Relaxed structures: SnGePb6

Biaxial strain was applied to SnGePb6 in the (001) plane. Positive strain is tensile. The atoms and the rest of the lattice relaxed, so that the only stress is the imposed one.

SnGePb6 (P-42m), relaxed in r2SCAN:
{"group": "P-42m", "cell": {"a": 6.726, "c": 6.815}, "sites": [["Ge", "1a", 0, 0, 0], ["Pb", "2f", 0, 0.5, 0.5], ["Pb", "4n", 0.2412, 0.2412, 0.2349], ["Sn", "1d", 0.5, 0.5, 0]]}

SnGePb6 (P-42m), -0.75% biaxial strain in the (001) plane, relaxed in r2SCAN:
{"group": "P-42m", "cell": {"a": 6.676, "c": 6.875}, "sites": [["Ge", "1a", 0, 0, 0], ["Pb", "2f", 0, 0.5, 0.5], ["Pb", "4n", 0.2411, 0.2411, 0.2348], ["Sn", "1d", 0.5, 0.5, 0]]}

SnGePb6 (P-42m), -0.75% biaxial strain in the (001) plane, relaxed in PBE:
{"group": "P-42m", "cell": {"a": 6.771, "c": 7.001}, "sites": [["Ge", "1a", 0, 0, 0], ["Pb", "2f", 0, 0.5, 0.5], ["Pb", "4n", 0.2411, 0.2411, 0.2343], ["Sn", "1d", 0.5, 0.5, 0]]}

SnGePb6 (P-42m), +0.75% biaxial strain in the (001) plane, relaxed in r2SCAN:
{"group": "P-42m", "cell": {"a": 6.777, "c": 6.75}, "sites": [["Ge", "1a", 0, 0, 0], ["Pb", "2f", 0, 0.5, 0.5], ["Pb", "4n", 0.2412, 0.2412, 0.235], ["Sn", "1d", 0.5, 0.5, 0]]}

SnGePb6 (P-42m), +0.75% biaxial strain in the (001) plane, relaxed in PBE:
{"group": "P-42m", "cell": {"a": 6.873, "c": 6.864}, "sites": [["Ge", "1a", 0, 0, 0], ["Pb", "2f", 0, 0.5, 0.5], ["Pb", "4n", 0.2411, 0.2411, 0.2345], ["Sn", "1d", 0.5, 0.5, 0]]}

SnGePb6 (P-42m), +1.5% biaxial strain in the (001) plane, relaxed in r2SCAN:
{"group": "P-42m", "cell": {"a": 6.827, "c": 6.683}, "sites": [["Ge", "1a", 0, 0, 0], ["Pb", "2f", 0, 0.5, 0.5], ["Pb", "4n", 0.2413, 0.2413, 0.235], ["Sn", "1d", 0.5, 0.5, 0]]}

SnGePb6 (P-42m), +1.5% biaxial strain in the (001) plane, relaxed in PBE:
{"group": "P-42m", "cell": {"a": 6.924, "c": 6.794}, "sites": [["Ge", "1a", 0, 0, 0], ["Pb", "2f", 0, 0.5, 0.5], ["Pb", "4n", 0.2412, 0.2412, 0.2346], ["Sn", "1d", 0.5, 0.5, 0]]}

SnGePb6 (P-42m), +1.5% biaxial strain in the (001) plane, other dimensions held, relaxed in r2SCAN:
{"group": "P-42m", "cell": {"a": 6.827, "c": 6.814}, "sites": [["Ge", "1a", 0, 0, 0], ["Pb", "2f", 0, 0.5, 0.5], ["Pb", "4n", 0.2413, 0.2413, 0.235], ["Sn", "1d", 0.5, 0.5, 0]]}

SnGePb6 (P-42m), +1.5% biaxial strain in the (001) plane, other dimensions held, relaxed in PBE:
{"group": "P-42m", "cell": {"a": 6.924, "c": 6.933}, "sites": [["Ge", "1a", 0, 0, 0], ["Pb", "2f", 0, 0.5, 0.5], ["Pb", "4n", 0.2412, 0.2412, 0.2345], ["Sn", "1d", 0.5, 0.5, 0]]}
